Relaxed structures: CrWCN

In CrWCN, one N atom in 9 was replaced by O, P or S. All runs used one cell of 36 atoms, in which the atoms and the lattice relaxed.

CrWCN (P3m1), relaxed in r2SCAN:
{"group": "P3m1", "cell": {"a": 2.816, "c": 5.404}, "sites": [["C", "1a", 0, 0, 0.4878], ["Cr", "1c", "2/3", "1/3", 0.2538], ["N", "1a", 0, 0, 0.0087], ["W", "1c", "2/3", "1/3", 0.7497]]}

CrWCN (P3m1), relaxed in HSE06:
{"group": "P3m1", "cell": {"a": 2.797, "c": 5.367}, "sites": [["C", "1a", 0, 0, 0.4866], ["Cr", "1c", "2/3", "1/3", 0.2532], ["N", "1a", 0, 0, 0.01], ["W", "1c", "2/3", "1/3", 0.7501]]}

O substituting for N in CrWCN (P3m1), 1 in 9, spin-polarized, relaxed in r2SCAN (doubtful):
{"group": "R3m", "cell": {"a": 8.547, "c": 16.389}, "sites": [["C", "3a", 0, 0, 0.1705], ["C", "3a", 0, 0, 0.5035], ["C", "3a", 0, 0, 0.8365], ["C", "18c", 0.0039, 0.3357, 0.1676], ["Cr", "9b", 0.2105, 0.421, 0.5787], ["Cr", "9b", 0.2166, 0.1083, 0.582], ["Cr", "9b", 0.2168, 0.4337, 0.9152], ["N", "3a", 0, 0, 0.3366], ["N", "3a", 0, 0, 0.6636], ["N", "18c", 0.0007, 0.3351, 0.3316], ["O", "3a", 0, 0, 0.0102], ["W", "9b", 0.221, 0.1105, 0.4163], ["W", "9b", 0.2217, 0.4434, 0.7521], ["W", "9b", 0.2218, 0.1109, 0.7503]]}

O substituting for N in CrWCN (P3m1), 1 in 9, spin-polarized, relaxed in PBEsol:
{"group": "R3m", "cell": {"a": 8.415, "c": 16.217}, "sites": [["C", "3a", 0, 0, 0.1718], ["C", "3a", 0, 0, 0.5038], ["C", "3a", 0, 0, 0.8396], ["C", "18c", 0.0009, 0.3338, 0.1703], ["Cr", "9b", 0.217, 0.4339, 0.5801], ["Cr", "9b", 0.2217, 0.4433, 0.9159], ["Cr", "9b", 0.2217, 0.4434, 0.2487], ["N", "3a", 0, 0, 0.3301], ["N", "3a", 0, 0, 0.6633], ["N", "18c", 0.0009, 0.334, 0.6632], ["O", "3a", 0, 0, 0.0047], ["W", "9b", 0.2215, 0.443, 0.7513], ["W", "9b", 0.2218, 0.1109, 0.4162], ["W", "9b", 0.2218, 0.1109, 0.7496]]}

P substituting for N in CrWCN (P3m1), 1 in 9, relaxed in r2SCAN:
{"group": "R3m", "cell": {"a": 8.532, "c": 16.301}, "sites": [["C", "3a", 0, 0, 0.1708], ["C", "3a", 0, 0, 0.5029], ["C", "3a", 0, 0, 0.8376], ["C", "18c", 0.0035, 0.3339, 0.1708], ["Cr", "9b", 0.209, 0.4181, 0.5799], ["Cr", "9b", 0.2216, 0.1108, 0.2492], ["Cr", "9b", 0.2216, 0.4431, 0.2494], ["N", "3a", 0, 0, 0.3311], ["N", "3a", 0, 0, 0.6657], ["N", "18c", 0.0048, 0.3352, 0.3314], ["P", "3a", 0, 0, 0.9841], ["W", "9b", 0.2192, 0.4384, 0.752], ["W", "9b", 0.2216, 0.1108, 0.7512], ["W", "9b", 0.2222, 0.4444, 0.0833]]}

P substituting for N in CrWCN (P3m1), 1 in 9, relaxed in PBEsol:
{"group": "R3m", "cell": {"a": 8.485, "c": 16.243}, "sites": [["C", "3a", 0, 0, 0.1711], ["C", "3a", 0, 0, 0.5031], ["C", "3a", 0, 0, 0.8388], ["C", "18c", 0.0038, 0.3338, 0.1709], ["Cr", "9b", 0.2088, 0.4177, 0.5801], ["Cr", "9b", 0.2217, 0.4433, 0.2496], ["Cr", "9b", 0.222, 0.111, 0.2495], ["N", "3a", 0, 0, 0.3307], ["N", "3a", 0, 0, 0.6655], ["N", "18c", 0.0046, 0.3353, 0.3309], ["P", "3a", 0, 0, 0.984], ["W", "9b", 0.2192, 0.4383, 0.752], ["W", "9b", 0.2216, 0.1108, 0.7511], ["W", "9b", 0.2222, 0.4444, 0.083]]}

P substituting for N in CrWCN (P3m1), 1 in 9, relaxed in HSE06:
{"group": "R3m", "cell": {"a": 8.478, "c": 16.182}, "sites": [["C", "3a", 0, 0, 0.1707], ["C", "3a", 0, 0, 0.5036], ["C", "3a", 0, 0, 0.8395], ["C", "18c", 0.0029, 0.3334, 0.1711], ["Cr", "9b", 0.2079, 0.4158, 0.5799], ["Cr", "9b", 0.2203, 0.4407, 0.2496], ["Cr", "9b", 0.2213, 0.1107, 0.2494], ["N", "3a", 0, 0, 0.3302], ["N", "3a", 0, 0, 0.6661], ["N", "18c", 0.0042, 0.3348, 0.3311], ["P", "3a", 0, 0, 0.9822], ["W", "9b", 0.2194, 0.4389, 0.7517], ["W", "9b", 0.2215, 0.1107, 0.7511], ["W", "9b", 0.2221, 0.4442, 0.0833]]}

S substituting for N in CrWCN (P3m1), 1 in 9, relaxed in r2SCAN:
{"group": "R3m", "cell": {"a": 8.52, "c": 16.333}, "sites": [["C", "3a", 0, 0, 0.1711], ["C", "3a", 0, 0, 0.503], ["C", "3a", 0, 0, 0.835], ["C", "18c", 0.003, 0.3343, 0.1709], ["Cr", "9b", 0.2118, 0.4236, 0.5796], ["Cr", "9b", 0.2215, 0.1108, 0.2493], ["Cr", "9b", 0.2219, 0.4438, 0.2492], ["N", "3a", 0, 0, 0.3312], ["N", "3a", 0, 0, 0.6648], ["N", "18c", 0.0038, 0.3346, 0.3314], ["S", "3a", 0, 0, 0.9877], ["W", "9b", 0.219, 0.4379, 0.7526], ["W", "9b", 0.222, 0.111, 0.4168], ["W", "9b", 0.2221, 0.111, 0.7505]]}

S substituting for N in CrWCN (P3m1), 1 in 9, relaxed in PBEsol:
{"group": "R3m", "cell": {"a": 8.473, "c": 16.269}, "sites": [["C", "3a", 0, 0, 0.1713], ["C", "3a", 0, 0, 0.5033], ["C", "3a", 0, 0, 0.8362], ["C", "18c", 0.0032, 0.3342, 0.171], ["Cr", "9b", 0.2118, 0.4237, 0.58], ["Cr", "9b", 0.2219, 0.1109, 0.2495], ["Cr", "9b", 0.222, 0.444, 0.2494], ["N", "3a", 0, 0, 0.3307], ["N", "3a", 0, 0, 0.6646], ["N", "18c", 0.0037, 0.3346, 0.3309], ["S", "3a", 0, 0, 0.9876], ["W", "9b", 0.219, 0.438, 0.7525], ["W", "9b", 0.2221, 0.111, 0.4165], ["W", "9b", 0.2221, 0.111, 0.7504]]}

S substituting for N in CrWCN (P3m1), 1 in 9, relaxed in HSE06:
{"group": "R3m", "cell": {"a": 8.463, "c": 16.217}, "sites": [["C", "3a", 0, 0, 0.171], ["C", "3a", 0, 0, 0.5038], ["C", "3a", 0, 0, 0.8362], ["C", "18c", 0.0026, 0.334, 0.1712], ["Cr", "9b", 0.211, 0.422, 0.5797], ["Cr", "9b", 0.2208, 0.4417, 0.2494], ["Cr", "9b", 0.2221, 0.1111, 0.2495], ["N", "3a", 0, 0, 0.3305], ["N", "3a", 0, 0, 0.6651], ["N", "18c", 0.0034, 0.3344, 0.3309], ["S", "3a", 0, 0, 0.9865], ["W", "9b", 0.2192, 0.4384, 0.7523], ["W", "9b", 0.2219, 0.1109, 0.7504], ["W", "9b", 0.2222, 0.1111, 0.4167]]}
